Computed properties of Ba4SiGeS4Se4 (Pm)

Ba4SiGeS4Se4 was derived from Ba2SiS2Se2 (P21/m) by replacing 50% of the Si by Ge in an ordered pattern.

r2SCAN: meta-GGA DFT (our DFT code), gave the structure
HSE06: hybrid DFT (our DFT code), at the r2SCAN geometry
PBEsol: plane-wave DFT (our DFT code), relaxed for itself

Computing times, on virtual CPUs of a shared AMD EPYC server
Method | k-points | One run
r2SCAN (our DFT code) | 4×4×3 | 3 min on 1 CPU
PBEsol (our DFT code) | 4×4×3 | 1.8 min on 1 CPU
SCAN (VASP) | 4×4×3 | not given
DD-RSH-CAM (VASP) | 2×2×2 | not given
HSE06 (our DFT code) | 2×2×2 | 1.7 min on 1 CPU
One run is the wall time to compute the 14-atom cell from scratch, at fixed geometry with those k-points, plus any analysis of its bands, orbitals and charges, which differs between methods. One run of DD-RSH-CAM (VASP) leaves out the run for its permittivity.

The formation energy's elemental references include the S8 molecule.

Property | r2SCAN | HSE06 | PBEsol
Band gap (eV) | 2.59 | 3.17 | 2.02
Formation energy (eV/atom) | −1.758 | n/a | −1.536
Volume per atom (Å³) | 29.40 | n/a | 27.93
Mean static permittivity | 11.6 | n/a | 12.4
Bulk modulus (GPa) | n/a | n/a | 32
Harmonic-mean electron mass (m_e) | 0.690 | n/a | 0.561

In r2SCAN the gap is direct; the valence edge is mainly Se p and S p.

At 0 K, r2SCAN finds no imaginary vibration at the zone centre.

data_Ba4SiGeS4Se4
_symmetry_space_group_name_H-M 'Pm'
_symmetry_Int_Tables_number 6
_cell_length_a 6.979
_cell_length_b 6.879
_cell_length_c 9.048
_cell_angle_alpha 90
_cell_angle_beta 108.64
_cell_angle_gamma 90
loop_
_atom_site_label
_atom_site_fract_x
_atom_site_fract_y
_atom_site_fract_z
Ge1 0.7925 0.5 0.2086
Si1 0.2045 0 0.7903
S1 0.0099 0.2447 0.735
S2 0.9971 0.2472 0.2675
Se1 0.588 0.5 0.3711
Se2 0.4053 0 0.635
Se3 0.6356 0.5 0.9363
Se4 0.3633 0 0.0534
Ba1 0.2107 0.5 0.0439
Ba2 0.79 0 0.9555
Ba3 0.2631 0.5 0.5683
Ba4 0.7331 0 0.4327